Relaxed structures: Hf2PdSi2

In Hf2PdSi2, one Si atom in 16 was replaced by Al or As. All runs used one cell of 40 atoms, in which the atoms and the lattice relaxed.

Hf2PdSi2 (Immm), relaxed in PBEsol (our DFT code):
{"group": "Immm", "cell": {"a": 3.778, "b": 5.342, "c": 8.041}, "sites": [["Hf", "4i", 0, 0, 0.296], ["Pd", "2b", 0, 0.5, 0.5], ["Si", "4g", 0, 0.2806, 0]]}

Hf2PdSi2 (Immm), relaxed in BEEF-vdW (VASP):
{"group": "Immm", "cell": {"a": 3.827, "b": 5.409, "c": 8.081}, "sites": [["Hf", "4i", 0, 0, 0.2961], ["Pd", "2b", 0, 0.5, 0.5], ["Si", "4g", 0, 0.2827, 0]]}

Hf2PdSi2 (Immm), relaxed in r2SCAN+SOC (our DFT code):
{"group": "Immm", "cell": {"a": 3.793, "b": 5.369, "c": 8.078}, "sites": [["Hf", "4i", 0, 0, 0.2962], ["Pd", "2b", 0, 0.5, 0.5], ["Si", "4g", 0, 0.281, 0]]}

Hf2PdSi2 (Immm), relaxed in HSE06 (our DFT code):
{"group": "Immm", "cell": {"a": 3.788, "b": 5.38, "c": 8.109}, "sites": [["Hf", "4i", 0, 0, 0.2961], ["Pd", "2b", 0, 0.5, 0.5], ["Si", "4g", 0, 0.2807, 0]]}

Al substituting for Si in Hf2PdSi2 (Immm), 1 in 16, relaxed in r2SCAN (our DFT code):
{"group": "Fmm2", "cell": {"a": 15.18, "b": 16.227, "c": 10.757}, "sites": [["Al", "4a", 0, 0, 0.8665], ["Hf", "8c", 0, 0.1476, 0.4994], ["Hf", "8c", 0, 0.1504, 0.0017], ["Hf", "16e", 0.1254, 0.1018, 0.2498], ["Hf", "16e", 0.1261, 0.1032, 0.7489], ["Hf", "16e", 0.2496, 0.1479, 0], ["Pd", "8b", 0.25, 0.25, 0.2499], ["Pd", "8c", 0, 0.2496, 0.2499], ["Pd", "8d", 0.1241, 0, 0.499], ["Pd", "8d", 0.1278, 0, 0.0018], ["Si", "4a", 0, 0, 0.1365], ["Si", "4a", 0, 0, 0.357], ["Si", "4a", 0, 0, 0.642], ["Si", "8d", 0.2485, 0, 0.6411], ["Si", "8d", 0.2498, 0, 0.3597], ["Si", "16e", 0.1251, 0.2494, 0.3904], ["Si", "16e", 0.1252, 0.2496, 0.6092]]}

Al substituting for Si in Hf2PdSi2 (Immm), 1 in 16, relaxed in PBEsol (our DFT code):
{"group": "Fmm2", "cell": {"a": 15.117, "b": 16.137, "c": 10.7}, "sites": [["Al", "4a", 0, 0, 0.8659], ["Hf", "8c", 0, 0.1475, 0.4995], ["Hf", "8c", 0, 0.1501, 0.0019], ["Hf", "16e", 0.1253, 0.102, 0.2498], ["Hf", "16e", 0.1263, 0.1033, 0.7487], ["Hf", "16e", 0.2496, 0.1478, 0], ["Pd", "8b", 0.25, 0.25, 0.2499], ["Pd", "8c", 0, 0.2498, 0.25], ["Pd", "8d", 0.1242, 0, 0.499], ["Pd", "8d", 0.1276, 0, 0.002], ["Si", "4a", 0, 0, 0.1367], ["Si", "4a", 0, 0, 0.3575], ["Si", "4a", 0, 0, 0.6414], ["Si", "8d", 0.2486, 0, 0.6408], ["Si", "8d", 0.2499, 0, 0.3599], ["Si", "16e", 0.1251, 0.2495, 0.3902], ["Si", "16e", 0.1252, 0.2496, 0.6094]]}

Al substituting for Si in Hf2PdSi2 (Immm), 1 in 16, relaxed in BEEF-vdW (VASP):
{"group": "Fmm2", "cell": {"a": 15.317, "b": 16.22, "c": 10.831}, "sites": [["Al", "4a", 0, 0, 0.8655], ["Hf", "8c", 0, 0.1475, 0.4994], ["Hf", "8c", 0, 0.1504, 0.002], ["Hf", "16e", 0.1253, 0.1018, 0.2498], ["Hf", "16e", 0.1262, 0.1032, 0.7488], ["Hf", "16e", 0.2495, 0.1478, 0.9999], ["Pd", "8b", 0.25, 0.25, 0.2498], ["Pd", "8c", 0, 0.2497, 0.2501], ["Pd", "8d", 0.1242, 0, 0.4991], ["Pd", "8d", 0.1276, 0, 0.0017], ["Si", "4a", 0, 0, 0.1376], ["Si", "4a", 0, 0, 0.3562], ["Si", "4a", 0, 0, 0.6429], ["Si", "8d", 0.2487, 0, 0.6418], ["Si", "8d", 0.2498, 0, 0.3588], ["Si", "16e", 0.1252, 0.2494, 0.3912], ["Si", "16e", 0.1252, 0.2495, 0.6084]]}

Al substituting for Si in Hf2PdSi2 (Immm), 1 in 16, relaxed in r2SCAN+SOC (our DFT code):
{"group": "Fmm2", "cell": {"a": 15.178, "b": 16.211, "c": 10.752}, "sites": [["Al", "4a", 0, 0, 0.8664], ["Hf", "8c", 0, 0.1476, 0.4994], ["Hf", "8c", 0, 0.1504, 0.0017], ["Hf", "16e", 0.1254, 0.1018, 0.2498], ["Hf", "16e", 0.1262, 0.1032, 0.7489], ["Hf", "16e", 0.2496, 0.1479, 0], ["Pd", "8b", 0.25, 0.25, 0.2499], ["Pd", "8c", 0, 0.2496, 0.2499], ["Pd", "8d", 0.1241, 0, 0.499], ["Pd", "8d", 0.1277, 0, 0.0018], ["Si", "4a", 0, 0, 0.1365], ["Si", "4a", 0, 0, 0.357], ["Si", "4a", 0, 0, 0.642], ["Si", "8d", 0.2485, 0, 0.641], ["Si", "8d", 0.2498, 0, 0.3597], ["Si", "16e", 0.1251, 0.2494, 0.3904], ["Si", "16e", 0.1252, 0.2496, 0.6092]]}

Al substituting for Si in Hf2PdSi2 (Immm), 1 in 16, relaxed in HSE06 (our DFT code):
{"group": "Fmm2", "cell": {"a": 15.152, "b": 16.279, "c": 10.778}, "sites": [["Al", "4a", 0, 0, 0.8672], ["Hf", "8c", 0, 0.1475, 0.4993], ["Hf", "8c", 0, 0.1505, 0.0017], ["Hf", "16e", 0.1255, 0.1019, 0.2498], ["Hf", "16e", 0.126, 0.1035, 0.7489], ["Hf", "16e", 0.2495, 0.1478, 0], ["Pd", "8b", 0.25, 0.25, 0.2499], ["Pd", "8c", 0, 0.2494, 0.2498], ["Pd", "8d", 0.124, 0, 0.499], ["Pd", "8d", 0.1279, 0, 0.0019], ["Si", "4a", 0, 0, 0.1362], ["Si", "4a", 0, 0, 0.3569], ["Si", "4a", 0, 0, 0.6422], ["Si", "8d", 0.2482, 0, 0.641], ["Si", "8d", 0.2499, 0, 0.3601], ["Si", "16e", 0.1251, 0.2494, 0.3902], ["Si", "16e", 0.1253, 0.2495, 0.6092]]}

As substituting for Si in Hf2PdSi2 (Immm), 1 in 16, relaxed in r2SCAN (our DFT code):
{"group": "Fmm2", "cell": {"a": 15.204, "b": 16.136, "c": 10.783}, "sites": [["As", "4a", 0, 0, 0.8546], ["Hf", "8c", 0, 0.1481, 0.0016], ["Hf", "8c", 0, 0.1491, 0.5], ["Hf", "16e", 0.125, 0.1021, 0.2509], ["Hf", "16e", 0.1263, 0.1022, 0.748], ["Hf", "16e", 0.2497, 0.1483, 0.5], ["Pd", "8b", 0.25, 0.25, 0.2502], ["Pd", "8c", 0, 0.2488, 0.7501], ["Pd", "8d", 0.1264, 0, 0.4988], ["Pd", "8d", 0.1268, 0, 0.0049], ["Si", "4a", 0, 0, 0.1441], ["Si", "4a", 0, 0, 0.361], ["Si", "4a", 0, 0, 0.6311], ["Si", "8d", 0.249, 0, 0.8592], ["Si", "8d", 0.2499, 0, 0.6416], ["Si", "16e", 0.1249, 0.2493, 0.8907], ["Si", "16e", 0.1251, 0.2496, 0.1094]]}

As substituting for Si in Hf2PdSi2 (Immm), 1 in 16, relaxed in PBEsol (our DFT code):
{"group": "Fmm2", "cell": {"a": 15.149, "b": 16.042, "c": 10.72}, "sites": [["As", "4a", 0, 0, 0.8555], ["Hf", "8c", 0, 0.1479, 0.0014], ["Hf", "8c", 0, 0.149, 0.5], ["Hf", "16e", 0.125, 0.1021, 0.2508], ["Hf", "16e", 0.1261, 0.1022, 0.7483], ["Hf", "16e", 0.2496, 0.1482, 0.5001], ["Pd", "8b", 0.25, 0.25, 0.2503], ["Pd", "8c", 0, 0.249, 0.75], ["Pd", "8d", 0.1263, 0, 0.4988], ["Pd", "8d", 0.1267, 0, 0.0044], ["Si", "4a", 0, 0, 0.1434], ["Si", "4a", 0, 0, 0.3609], ["Si", "4a", 0, 0, 0.6315], ["Si", "8d", 0.249, 0, 0.8595], ["Si", "8d", 0.2498, 0, 0.6413], ["Si", "16e", 0.1249, 0.2493, 0.8905], ["Si", "16e", 0.1251, 0.2496, 0.1097]]}

As substituting for Si in Hf2PdSi2 (Immm), 1 in 16, relaxed in BEEF-vdW (VASP):
{"group": "Fmm2", "cell": {"a": 15.352, "b": 16.126, "c": 10.853}, "sites": [["As", "4a", 0, 0, 0.8544], ["Hf", "8c", 0, 0.148, 0.0017], ["Hf", "8c", 0, 0.1491, 0.4998], ["Hf", "16e", 0.125, 0.1021, 0.251], ["Hf", "16e", 0.1264, 0.1022, 0.7481], ["Hf", "16e", 0.2496, 0.1483, 0.5], ["Pd", "8b", 0.25, 0.25, 0.2503], ["Pd", "8c", 0, 0.2489, 0.75], ["Pd", "8d", 0.1264, 0, 0.499], ["Pd", "8d", 0.127, 0, 0.0047], ["Si", "4a", 0, 0, 0.1444], ["Si", "4a", 0, 0, 0.3601], ["Si", "4a", 0, 0, 0.6319], ["Si", "8d", 0.2491, 0, 0.8584], ["Si", "8d", 0.2498, 0, 0.6425], ["Si", "16e", 0.1249, 0.2493, 0.8915], ["Si", "16e", 0.1251, 0.2496, 0.1086]]}

As substituting for Si in Hf2PdSi2 (Immm), 1 in 16, relaxed in r2SCAN+SOC (our DFT code):
{"group": "Fmm2", "cell": {"a": 15.203, "b": 16.119, "c": 10.776}, "sites": [["As", "4a", 0, 0, 0.8545], ["Hf", "8c", 0, 0.148, 0.0016], ["Hf", "8c", 0, 0.1492, 0.5], ["Hf", "16e", 0.125, 0.102, 0.251], ["Hf", "16e", 0.1264, 0.1022, 0.748], ["Hf", "16e", 0.2497, 0.1483, 0.5], ["Pd", "8b", 0.25, 0.25, 0.2503], ["Pd", "8c", 0, 0.2488, 0.7501], ["Pd", "8d", 0.1264, 0, 0.4989], ["Pd", "8d", 0.1267, 0, 0.0048], ["Si", "4a", 0, 0, 0.1442], ["Si", "4a", 0, 0, 0.3611], ["Si", "4a", 0, 0, 0.631], ["Si", "8d", 0.249, 0, 0.8592], ["Si", "8d", 0.2499, 0, 0.6416], ["Si", "16e", 0.1249, 0.2493, 0.8907], ["Si", "16e", 0.1251, 0.2496, 0.1094]]}

As substituting for Si in Hf2PdSi2 (Immm), 1 in 16, relaxed in HSE06 (our DFT code):
{"group": "Fmm2", "cell": {"a": 15.174, "b": 16.188, "c": 10.797}, "sites": [["As", "4a", 0, 0, 0.8548], ["Hf", "8c", 0, 0.148, 0.0015], ["Hf", "8c", 0, 0.1491, 0.5001], ["Hf", "16e", 0.1249, 0.1021, 0.2509], ["Hf", "16e", 0.1263, 0.1022, 0.7483], ["Hf", "16e", 0.2497, 0.1482, 0.5], ["Pd", "8b", 0.25, 0.25, 0.2503], ["Pd", "8c", 0, 0.2488, 0.7501], ["Pd", "8d", 0.1263, 0, 0.4991], ["Pd", "8d", 0.1265, 0, 0.0043], ["Si", "4a", 0, 0, 0.1439], ["Si", "4a", 0, 0, 0.361], ["Si", "4a", 0, 0, 0.6312], ["Si", "8d", 0.2491, 0, 0.8593], ["Si", "8d", 0.25, 0, 0.6414], ["Si", "16e", 0.1249, 0.2493, 0.8906], ["Si", "16e", 0.1251, 0.2496, 0.1095]]}
